Relaxed structures: WMoS4

Sheets with different numbers of (100) layers were taken from layered WMoS4, stacked as in the bulk. Indices refer to the conventional cell of the ordered crystal (Pmma). On the hexagonal axes of the simpler crystal in which Mo and W aren't told apart, (100) is of the type {0001}. Each sheet stands free in vacuum, and its atoms and in-plane lattice relaxed.

A sheet of WMoS4 (Pmma), 4 layers, relaxed in PBE+D3(BJ) (GPAW):
24
Lattice="3.1519 0 0 0 5.4593 0 0 0 34.2829" pbc="T T F"
S 0 1.821 6.415
S 1.576 4.55 6.415
Mo 1.576 0.916 7.988
W 0 3.635 7.988
S 0 1.822 9.561
S 1.576 4.55 9.56
S 1.576 0.91 12.515
S 0 3.639 12.515
W 0 1.825 14.087
Mo 1.576 4.544 14.087
S 1.576 0.91 15.659
S 0 3.639 15.659
S 0 1.82 18.624
S 1.576 4.549 18.624
Mo 1.576 0.915 20.196
W 0 3.634 20.196
S 0 1.82 21.768
S 1.576 4.549 21.768
S 1.576 0.909 24.723
S 0 3.638 24.722
W 0 1.824 26.295
Mo 1.576 4.543 26.295
S 1.576 0.909 27.868
S 0 3.638 27.868
